Relaxed structures: Ni3Fe

The amount of Cu in Ni3Fe was varied, by putting it in place of one Fe atom in cells of 32 and 20 atoms. In each cell the atoms and the lattice relaxed.

Cu substituting for Fe in Ni3Fe (I4/mmm), 12.5% Cu, spin-polarized, relaxed in PBEsol (VASP):
{"group": "P4/mmm", "cell": {"a": 6.977, "c": 6.963}, "sites": [["Cu", "1a", 0, 0, 0], ["Fe", "1c", 0.5, 0.5, 0], ["Fe", "2f", 0, 0.5, 0], ["Fe", "4k", 0.25, 0.25, 0.5], ["Ni", "1b", 0, 0, 0.5], ["Ni", "1d", 0.5, 0.5, 0.5], ["Ni", "2e", 0, 0.5, 0.5], ["Ni", "4j", 0.2517, 0.2517, 0], ["Ni", "8s", 0, 0.2508, 0.2514], ["Ni", "8t", 0.2504, 0.5, 0.2504]]}

Cu substituting for Fe in Ni3Fe (I4/mmm), 20% Cu, spin-polarized, relaxed in PBEsol (VASP):
{"group": "I4/m", "cell": {"a": 7.803, "c": 6.958}, "sites": [["Cu", "2a", 0, 0, 0], ["Fe", "8h", 0.0989, 0.3005, 0.5], ["Ni", "2b", 0, 0, 0.5], ["Ni", "4d", 0, 0.5, 0.25], ["Ni", "8h", 0.1019, 0.3029, 0], ["Ni", "16i", 0.0997, 0.7997, 0.2503]]}

Cu substituting for Fe in Ni3Fe (I4/mmm), 20% Cu, spin-polarized, relaxed in r2SCAN (VASP):
{"group": "I4/m", "cell": {"a": 7.865, "c": 6.996}, "sites": [["Cu", "2a", 0, 0, 0], ["Fe", "8h", 0.0984, 0.3008, 0.5], ["Ni", "2b", 0, 0, 0.5], ["Ni", "4d", 0, 0.5, 0.25], ["Ni", "8h", 0.1027, 0.3021, 0], ["Ni", "16i", 0.0991, 0.8001, 0.2501]]}
